Relaxed structures: YNiIn2

Films of YNiIn2 with (001) faces were cut to different thicknesses. Each has the bulk's composition, and bare surfaces. The in-plane lattice was held at the bulk's, and all atoms relaxed.

The (001) surface of YNiIn2 (Cmcm), 3.6 Å film, relaxed in r2SCAN:
4
Lattice="5.6581 0.0094 0 -1.6435 3.9778 0 0 0 15.9117" pbc="T T F"
In 0.572 2.565 6.524
Ni 1.991 0.822 7.956
Y 3.413 3.738 7.956
In 0.572 2.565 9.387

The (001) surface of YNiIn2 (Cmcm), 3.6 Å film, relaxed in PBEsol:
4
Lattice="5.5923 0 0 -1.6309 3.9473 0 0 0 15.9117" pbc="T T F"
In 0.554 2.539 6.52
Ni 1.991 0.823 7.956
Y 3.357 3.698 7.956
In 0.554 2.539 9.392

The (001) surface of YNiIn2 (Cmcm), 7.3 Å film, relaxed in r2SCAN:
8
Lattice="5.6581 0.0094 0 -1.6435 3.9778 0 0 0 19.5436" pbc="T T F"
In 0.675 2.607 6.532
Ni 2.148 0.887 7.826
Y 3.479 3.766 7.78
In 0.591 2.573 9.501
In 3.423 1.414 10.043
Ni 1.867 3.1 11.717
Y 0.536 0.221 11.763
In 3.339 1.38 13.011

The (001) surface of YNiIn2 (Cmcm), 7.3 Å film, relaxed in PBEsol:
8
Lattice="5.5923 0 0 -1.6309 3.9473 0 0 0 19.5436" pbc="T T F"
In 0.625 2.569 6.53
Ni 2.129 0.88 7.834
Y 3.413 3.721 7.805
In 0.572 2.547 9.489
In 3.39 1.4 10.055
Y 0.548 0.226 11.739
Ni 1.832 3.068 11.709
In 3.336 1.378 13.013

The (001) surface of YNiIn2 (Cmcm), 10.9 Å film, relaxed in r2SCAN:
12
Lattice="5.6581 0.0094 0 -1.6435 3.9778 0 0 0 23.1754" pbc="T T F"
In 0.509 2.539 6.502
Y 3.332 3.705 7.81
Ni 2.072 0.856 7.874
In 0.613 2.582 9.417
In 3.466 1.432 10.085
Y 0.646 0.267 11.588
Ni 1.975 3.144 11.588
In 3.466 1.432 13.091
In 0.613 2.582 13.758
Ni 2.072 0.856 15.302
Y 3.332 3.705 15.365
In 0.509 2.539 16.674

The (001) surface of YNiIn2 (Cmcm), 10.9 Å film, relaxed in PBEsol:
12
Lattice="5.5923 0 0 -1.6309 3.9473 0 0 0 23.1754" pbc="T T F"
In 0.466 2.503 6.525
Y 3.277 3.664 7.837
Ni 2.058 0.85 7.899
In 0.598 2.558 9.43
In 3.445 1.423 10.097
Y 0.656 0.271 11.588
Ni 1.957 3.119 11.588
In 3.445 1.423 13.078
In 0.598 2.558 13.745
Ni 2.058 0.85 15.276
Y 3.277 3.664 15.338
In 0.466 2.503 16.651

The (001) surface of YNiIn2 (Cmcm), 14.5 Å film, relaxed in r2SCAN:
16
Lattice="5.6581 0.0094 0 -1.6435 3.9778 0 0 0 26.8072" pbc="T T F"
In 0.482 2.528 6.501
Y 3.311 3.696 7.792
Ni 2.026 0.837 7.868
In 0.59 2.572 9.424
In 3.442 1.422 10.064
Y 0.635 0.262 11.596
Ni 1.959 3.138 11.58
In 3.432 1.418 13.024
In 0.583 2.569 13.783
Ni 2.055 0.849 15.228
Y 3.38 3.725 15.211
In 0.572 2.565 16.744
In 3.424 1.415 17.384
Ni 1.989 3.15 18.939
Y 0.704 0.291 19.015
In 3.532 1.459 20.306

The (001) surface of YNiIn2 (Cmcm), 14.5 Å film, relaxed in PBEsol:
16
Lattice="5.5923 0 0 -1.6309 3.9473 0 0 0 26.8072" pbc="T T F"
In 0.425 2.486 6.533
Y 3.239 3.649 7.83
Ni 2.005 0.828 7.903
In 0.565 2.544 9.444
In 3.411 1.409 10.09
Y 0.633 0.261 11.605
Ni 1.929 3.108 11.59
In 3.401 1.405 13.032
In 0.56 2.542 13.775
Ni 2.032 0.84 15.217
Y 3.328 3.686 15.202
In 0.551 2.538 16.717
In 3.397 1.403 17.363
Ni 1.956 3.119 18.904
Y 0.722 0.298 18.977
In 3.537 1.461 20.274
